Relaxed structures: MoPd7

Biaxial strain was applied to MoPd7 in the (100) plane. Positive strain is tensile. The atoms and the rest of the lattice relaxed, so that the only stress is the imposed one.

MoPd7 (I4/mmm), relaxed in PBEsol:
{"group": "I4/mmm", "cell": {"a": 3.889, "c": 15.402}, "sites": [["Mo", "2a", 0, 0, 0], ["Pd", "2b", 0, 0, 0.5], ["Pd", "4e", 0, 0, 0.2514], ["Pd", "8g", 0, 0.5, 0.1209]]}

MoPd7 (I4/mmm), relaxed in HSE06:
{"group": "I4/mmm", "cell": {"a": 3.901, "c": 15.588}, "sites": [["Mo", "2a", 0, 0, 0], ["Pd", "2b", 0, 0, 0.5], ["Pd", "4e", 0, 0, 0.2517], ["Pd", "8g", 0, 0.5, 0.1192]]}

MoPd7 (I4/mmm), -0.75% biaxial strain in the (100) plane, relaxed in r2SCAN:
{"group": "Immm", "cell": {"a": 3.89, "b": 3.955, "c": 15.396}, "sites": [["Mo", "2a", 0, 0, 0], ["Pd", "2c", 0, 0, 0.5], ["Pd", "4i", 0, 0, 0.2514], ["Pd", "4j", 0, 0.5, 0.1207], ["Pd", "4j", 0, 0.5, 0.3795]]}

MoPd7 (I4/mmm), -0.75% biaxial strain in the (100) plane, relaxed in PBEsol:
{"group": "Immm", "cell": {"a": 3.86, "b": 3.924, "c": 15.287}, "sites": [["Mo", "2a", 0, 0, 0], ["Pd", "2c", 0, 0, 0.5], ["Pd", "4i", 0, 0, 0.2513], ["Pd", "4j", 0, 0.5, 0.1212], ["Pd", "4j", 0, 0.5, 0.379]]}

MoPd7 (I4/mmm), -0.75% biaxial strain in the (100) plane, relaxed in HSE06:
{"group": "Immm", "cell": {"a": 3.872, "b": 3.936, "c": 15.474}, "sites": [["Mo", "2a", 0, 0, 0], ["Pd", "2c", 0, 0, 0.5], ["Pd", "4i", 0, 0, 0.2516], ["Pd", "4j", 0, 0.5, 0.1196], ["Pd", "4j", 0, 0.5, 0.3807]]}

MoPd7 (I4/mmm), -1.5% biaxial strain in the (100) plane, relaxed in r2SCAN:
{"group": "Immm", "cell": {"a": 3.861, "b": 3.99, "c": 15.28}, "sites": [["Mo", "2a", 0, 0, 0], ["Pd", "2c", 0, 0, 0.5], ["Pd", "4i", 0, 0, 0.2513], ["Pd", "4j", 0, 0.5, 0.121], ["Pd", "4j", 0, 0.5, 0.3795]]}

MoPd7 (I4/mmm), -1.5% biaxial strain in the (100) plane, relaxed in PBEsol:
{"group": "Immm", "cell": {"a": 3.831, "b": 3.959, "c": 15.171}, "sites": [["Mo", "2a", 0, 0, 0], ["Pd", "2c", 0, 0, 0.5], ["Pd", "4i", 0, 0, 0.2512], ["Pd", "4j", 0, 0.5, 0.1215], ["Pd", "4j", 0, 0.5, 0.3789]]}

MoPd7 (I4/mmm), -1.5% biaxial strain in the (100) plane, relaxed in HSE06:
{"group": "Immm", "cell": {"a": 3.842, "b": 3.972, "c": 15.357}, "sites": [["Mo", "2a", 0, 0, 0], ["Pd", "2c", 0, 0, 0.5], ["Pd", "4i", 0, 0, 0.2514], ["Pd", "4j", 0, 0.5, 0.1201], ["Pd", "4j", 0, 0.5, 0.3806]]}

MoPd7 (I4/mmm), -2.25% biaxial strain in the (100) plane, relaxed in r2SCAN:
{"group": "Immm", "cell": {"a": 3.831, "b": 4.026, "c": 15.164}, "sites": [["Mo", "2a", 0, 0, 0], ["Pd", "2c", 0, 0, 0.5], ["Pd", "4i", 0, 0, 0.2512], ["Pd", "4j", 0, 0.5, 0.1214], ["Pd", "4j", 0, 0.5, 0.3794]]}

MoPd7 (I4/mmm), -2.25% biaxial strain in the (100) plane, relaxed in PBEsol:
{"group": "Immm", "cell": {"a": 3.802, "b": 3.995, "c": 15.056}, "sites": [["Mo", "2a", 0, 0, 0], ["Pd", "2c", 0, 0, 0.5], ["Pd", "4i", 0, 0, 0.2511], ["Pd", "4j", 0, 0.5, 0.1218], ["Pd", "4j", 0, 0.5, 0.3788]]}

MoPd7 (I4/mmm), -2.25% biaxial strain in the (100) plane, relaxed in HSE06:
{"group": "Immm", "cell": {"a": 3.813, "b": 4.007, "c": 15.24}, "sites": [["Mo", "2a", 0, 0, 0], ["Pd", "2c", 0, 0, 0.5], ["Pd", "4i", 0, 0, 0.2512], ["Pd", "4j", 0, 0.5, 0.1205], ["Pd", "4j", 0, 0.5, 0.3805]]}

MoPd7 (I4/mmm), -2.25% biaxial strain in the (100) plane, other dimensions held, relaxed in r2SCAN:
{"group": "Immm", "cell": {"a": 3.831, "b": 3.919, "c": 15.164}, "sites": [["Mo", "2a", 0, 0, 0], ["Pd", "2c", 0, 0, 0.5], ["Pd", "4i", 0, 0, 0.2512], ["Pd", "4j", 0, 0.5, 0.1215], ["Pd", "4j", 0, 0.5, 0.3788]]}

MoPd7 (I4/mmm), -2.25% biaxial strain in the (100) plane, other dimensions held, relaxed in PBEsol:
{"group": "Immm", "cell": {"a": 3.802, "b": 3.889, "c": 15.056}, "sites": [["Mo", "2a", 0, 0, 0], ["Pd", "2c", 0, 0, 0.5], ["Pd", "4i", 0, 0, 0.2511], ["Pd", "4j", 0, 0.5, 0.1218], ["Pd", "4j", 0, 0.5, 0.3784]]}

MoPd7 (I4/mmm), -2.25% biaxial strain in the (100) plane, other dimensions held, relaxed in HSE06:
{"group": "Immm", "cell": {"a": 3.813, "b": 3.901, "c": 15.24}, "sites": [["Mo", "2a", 0, 0, 0], ["Pd", "2c", 0, 0, 0.5], ["Pd", "4i", 0, 0, 0.2513], ["Pd", "4j", 0, 0.5, 0.1206], ["Pd", "4j", 0, 0.5, 0.3798]]}
